Relaxed structures: Ag2AlBO4

In Ag2AlBO4, one Al atom in 4 was replaced by Cd, In or Pb. All runs used one cell of 32 atoms, in which the atoms and the lattice relaxed.

Cd substituting for Al in Ag2AlBO4 (I-4), 1 in 4, relaxed in r2SCAN:
{"group": "I-4", "cell": {"a": 6.828, "c": 15.37}, "sites": [["Ag", "4e", 0, 0, 0.2729], ["Ag", "4f", 0, 0.5, 0.0067], ["Ag", "8g", 0.2379, 0.7466, 0.1213], ["Al", "2a", 0, 0, 0], ["Al", "2c", 0, 0.5, 0.25], ["Al", "2d", 0, 0.5, 0.75], ["B", "8g", 0.226, 0.7533, 0.8674], ["Cd", "2b", 0, 0, 0.5], ["O", "8g", 0.0564, 0.7168, 0.8092], ["O", "8g", 0.0718, 0.2389, 0.5851], ["O", "8g", 0.0831, 0.1876, 0.07], ["O", "8g", 0.0986, 0.6896, 0.3148]]}

Cd substituting for Al in Ag2AlBO4 (I-4), 1 in 4, relaxed in PBEsol:
{"group": "I-4", "cell": {"a": 6.769, "c": 15.463}, "sites": [["Ag", "4e", 0, 0, 0.2741], ["Ag", "4f", 0, 0.5, 0.0075], ["Ag", "8g", 0.2411, 0.7454, 0.1199], ["Al", "2a", 0, 0, 0], ["Al", "2c", 0, 0.5, 0.25], ["Al", "2d", 0, 0.5, 0.75], ["B", "8g", 0.2255, 0.7545, 0.8673], ["Cd", "2b", 0, 0, 0.5], ["O", "8g", 0.0535, 0.7197, 0.8098], ["O", "8g", 0.0722, 0.2427, 0.5839], ["O", "8g", 0.0784, 0.1907, 0.0711], ["O", "8g", 0.0976, 0.6932, 0.3146]]}

Cd substituting for Al in Ag2AlBO4 (I-4), 1 in 4, relaxed in r2SCAN+rVV10:
{"group": "I-4", "cell": {"a": 6.808, "c": 15.291}, "sites": [["Ag", "4e", 0, 0, 0.2728], ["Ag", "4f", 0, 0.5, 0.0071], ["Ag", "8g", 0.2378, 0.7457, 0.1212], ["Al", "2a", 0, 0, 0], ["Al", "2c", 0, 0.5, 0.25], ["Al", "2d", 0, 0.5, 0.75], ["B", "8g", 0.2257, 0.7532, 0.8674], ["Cd", "2b", 0, 0, 0.5], ["O", "8g", 0.0554, 0.7176, 0.8092], ["O", "8g", 0.071, 0.2399, 0.585], ["O", "8g", 0.0829, 0.1883, 0.0699], ["O", "8g", 0.0984, 0.6905, 0.3146]]}

In substituting for Al in Ag2AlBO4 (I-4), 1 in 4, relaxed in r2SCAN:
{"group": "I-4", "cell": {"a": 6.875, "c": 15.204}, "sites": [["Ag", "4e", 0, 0, 0.2609], ["Ag", "4f", 0, 0.5, 0.0085], ["Ag", "8g", 0.2365, 0.7469, 0.1279], ["Al", "2a", 0, 0, 0], ["Al", "2c", 0, 0.5, 0.25], ["Al", "2d", 0, 0.5, 0.75], ["B", "8g", 0.2334, 0.7529, 0.8699], ["In", "2b", 0, 0, 0.5], ["O", "8g", 0.0656, 0.7077, 0.8122], ["O", "8g", 0.0724, 0.2267, 0.5801], ["O", "8g", 0.0853, 0.1885, 0.0684], ["O", "8g", 0.0946, 0.6889, 0.3164]]}

In substituting for Al in Ag2AlBO4 (I-4), 1 in 4, relaxed in PBEsol:
{"group": "I-4", "cell": {"a": 6.809, "c": 15.319}, "sites": [["Ag", "4e", 0, 0, 0.2615], ["Ag", "4f", 0, 0.5, 0.0099], ["Ag", "8g", 0.2373, 0.7441, 0.1276], ["Al", "2a", 0, 0, 0], ["Al", "2c", 0, 0.5, 0.25], ["Al", "2d", 0, 0.5, 0.75], ["B", "8g", 0.2327, 0.7528, 0.8701], ["In", "2b", 0, 0, 0.5], ["O", "8g", 0.0622, 0.7105, 0.8131], ["O", "8g", 0.0706, 0.2309, 0.5796], ["O", "8g", 0.0823, 0.1918, 0.0689], ["O", "8g", 0.0935, 0.6928, 0.3163]]}

In substituting for Al in Ag2AlBO4 (I-4), 1 in 4, relaxed in r2SCAN+rVV10:
{"group": "I-4", "cell": {"a": 6.852, "c": 15.136}, "sites": [["Ag", "4e", 0, 0, 0.2609], ["Ag", "4f", 0, 0.5, 0.0088], ["Ag", "8g", 0.2362, 0.7462, 0.1277], ["Al", "2a", 0, 0, 0], ["Al", "2c", 0, 0.5, 0.25], ["Al", "2d", 0, 0.5, 0.75], ["B", "8g", 0.2332, 0.7526, 0.8699], ["In", "2b", 0, 0, 0.5], ["O", "8g", 0.0646, 0.7085, 0.8123], ["O", "8g", 0.0713, 0.2276, 0.5802], ["O", "8g", 0.0852, 0.1894, 0.0683], ["O", "8g", 0.0942, 0.6899, 0.3163]]}

In substituting for Al in Ag2AlBO4 (I-4), 1 in 4, relaxed in HSE06:
{"group": "I-4", "cell": {"a": 6.884, "c": 15.224}, "sites": [["Ag", "4e", 0, 0, 0.2604], ["Ag", "4f", 0, 0.5, 0.0063], ["Ag", "8g", 0.2357, 0.7507, 0.1289], ["Al", "2a", 0, 0, 0], ["Al", "2c", 0, 0.5, 0.25], ["Al", "2d", 0, 0.5, 0.75], ["B", "8g", 0.2351, 0.7531, 0.8701], ["In", "2b", 0, 0, 0.5], ["O", "8g", 0.0686, 0.7069, 0.8121], ["O", "8g", 0.0737, 0.2246, 0.5798], ["O", "8g", 0.0852, 0.1884, 0.0687], ["O", "8g", 0.0928, 0.6887, 0.317]]}

Pb substituting for Al in Ag2AlBO4 (I-4), 1 in 4, spin-polarized, relaxed in r2SCAN:
{"group": "I-4", "cell": {"a": 6.888, "c": 15.38}, "sites": [["Ag", "4e", 0, 0, 0.2659], ["Ag", "4f", 0, 0.5, 0.0094], ["Ag", "8g", 0.231, 0.745, 0.1281], ["Al", "2a", 0, 0, 0], ["Al", "2c", 0, 0.5, 0.25], ["Al", "2d", 0, 0.5, 0.75], ["B", "8g", 0.2258, 0.7562, 0.8671], ["O", "8g", 0.0587, 0.714, 0.8094], ["O", "8g", 0.0691, 0.2424, 0.5866], ["O", "8g", 0.0871, 0.1852, 0.0691], ["O", "8g", 0.1011, 0.6857, 0.3155], ["Pb", "2b", 0, 0, 0.5]]}

Pb substituting for Al in Ag2AlBO4 (I-4), 1 in 4, spin-polarized, relaxed in PBEsol:
{"group": "I-4", "cell": {"a": 6.826, "c": 15.476}, "sites": [["Ag", "4e", 0, 0, 0.2676], ["Ag", "4f", 0, 0.5, 0.0104], ["Ag", "8g", 0.2351, 0.7419, 0.1268], ["Al", "2a", 0, 0, 0], ["Al", "2c", 0, 0.5, 0.25], ["Al", "2d", 0, 0.5, 0.75], ["B", "8g", 0.2246, 0.7573, 0.867], ["O", "8g", 0.0551, 0.7176, 0.8098], ["O", "8g", 0.07, 0.248, 0.5854], ["O", "8g", 0.0817, 0.1884, 0.0703], ["O", "8g", 0.1001, 0.69, 0.3151], ["Pb", "2b", 0, 0, 0.5]]}

Pb substituting for Al in Ag2AlBO4 (I-4), 1 in 4, spin-polarized, relaxed in r2SCAN+rVV10:
{"group": "I-4", "cell": {"a": 6.866, "c": 15.307}, "sites": [["Ag", "4e", 0, 0, 0.2661], ["Ag", "4f", 0, 0.5, 0.0098], ["Ag", "8g", 0.2309, 0.7443, 0.1278], ["Al", "2a", 0, 0, 0], ["Al", "2c", 0, 0.5, 0.25], ["Al", "2d", 0, 0.5, 0.75], ["B", "8g", 0.2255, 0.7559, 0.8671], ["O", "8g", 0.0577, 0.7147, 0.8094], ["O", "8g", 0.0681, 0.2433, 0.5865], ["O", "8g", 0.087, 0.186, 0.0689], ["O", "8g", 0.1008, 0.6866, 0.3154], ["Pb", "2b", 0, 0, 0.5]]}

Pb substituting for Al in Ag2AlBO4 (I-4), 1 in 4, spin-polarized, relaxed in HSE06:
{"group": "I-4", "cell": {"a": 6.899, "c": 15.4}, "sites": [["Ag", "4e", 0, 0, 0.2654], ["Ag", "4f", 0, 0.5, 0.0078], ["Ag", "8g", 0.2307, 0.7493, 0.1293], ["Al", "2a", 0, 0, 0], ["Al", "2c", 0, 0.5, 0.25], ["Al", "2d", 0, 0.5, 0.75], ["B", "8g", 0.2276, 0.756, 0.8673], ["O", "8g", 0.062, 0.7128, 0.8093], ["O", "8g", 0.0705, 0.2394, 0.5859], ["O", "8g", 0.0868, 0.1851, 0.0693], ["O", "8g", 0.0994, 0.6853, 0.3162], ["Pb", "2b", 0, 0, 0.5]]}
